Crystal record: Ta3Cr2C (P4132)

The starting structure is that of Ta3Al2C (P4132), with Al replaced by Cr.

VASP relaxed the atoms and the lattice in PBE, with PBE PAW potentials (C, Cr_pv, Ta_pv), a 520 eV cutoff, Gaussian smearing of 0.1 eV and 4×4×4 k-points along the computed cell's own vectors. The spins are collinear and spin–orbit coupling is left out, so no moment has an orbital part. An atom's moment is the part within a sphere round it, so the atoms' moments needn't add up to the cell's. In a test, a search of spin orders like the one below ended with antiparallel spins for three in four known antiferromagnets, and with parallel ones for seven in eight ferromagnets.

Computing times, on virtual CPUs of a shared server
Method | k-points | Work | Runs | Total CPU time
PBE (VASP) | 4×4×4 | 1 cell of 24 atoms, relaxed | 4 | 2.7 h
A total includes any relaxation, mostly from another method's geometry, and further runs for band edges, spin states, other properties or references, whose cells and meshes can differ.

A machine-learned potential finds that the relaxed structure, once disturbed, distorts and gains about 5 meV per atom or more. The PBE formation energy is against the pure elements, each relaxed by the same method, and has no fitted corrections. In a test on known compounds, such values lay typically 0.05 eV per atom from measured enthalpies, and over 0.18 in one case of ten. It doesn't show whether the crystal is stable against other compounds.

The crystal is cubic (P4132). Its 24-atom cell in extended XYZ format, in Å:
24
Lattice="6.9831 0 0 0 6.9831 0 0 0 6.9831" pbc="T T T"
C 6.11 0.873 4.364
C 4.364 6.11 0.873
C 0.873 4.364 6.11
C 2.619 2.619 2.619
Cr 1.219 5.764 2.272
Cr 2.272 1.219 5.764
Cr 5.764 2.272 1.219
Cr 4.711 4.711 4.711
Cr 4.018 2.965 6.457
Cr 2.965 6.457 4.018
Cr 6.457 4.018 2.965
Cr 0.526 0.526 0.526
Ta 5.561 6.66 2.619
Ta 4.914 0.323 6.11
Ta 1.422 3.168 0.873
Ta 2.069 3.815 4.364
Ta 6.66 2.619 5.561
Ta 0.323 6.11 4.914
Ta 3.168 0.873 1.422
Ta 3.815 4.364 2.069
Ta 2.619 5.561 6.66
Ta 6.11 4.914 0.323
Ta 0.873 1.422 3.168
Ta 4.364 2.069 3.815

Spin moments in μB, in the same order of atoms:
PBE: 0.00 0.00 0.00 0.00 0.00 0.00 0.00 0.00 0.00 0.00 0.00 0.00 0.00 0.00 0.00 0.00 0.00 0.00 0.00 0.00 0.00 0.00 0.00 0.00

Property | Method and value
Net spin moment of the 24-atom cell | PBE gives 0.00 μB
Formation energy | PBE gives −0.088 eV/atom
Volume | PBE gives 14.19 Å³ per atom

In PBE the state given has no atom with a moment of 0.1 μB or more, and no gap or one of under 0.1 eV. Its spins started with sizes of 3 μB on Cr. The crystal was first relaxed from a start with parallel spins, and two other patterns of signs were then tried at that geometry. The first state is the one given. The nearest other had antiparallel spins that cancel, and lay within 1 meV per atom of Cr of it, above or below. So small a difference leaves the true order open. The relaxation kept the symmetry of the atoms and their starting spins. Any distortions of under 0.02 Å were then averaged out.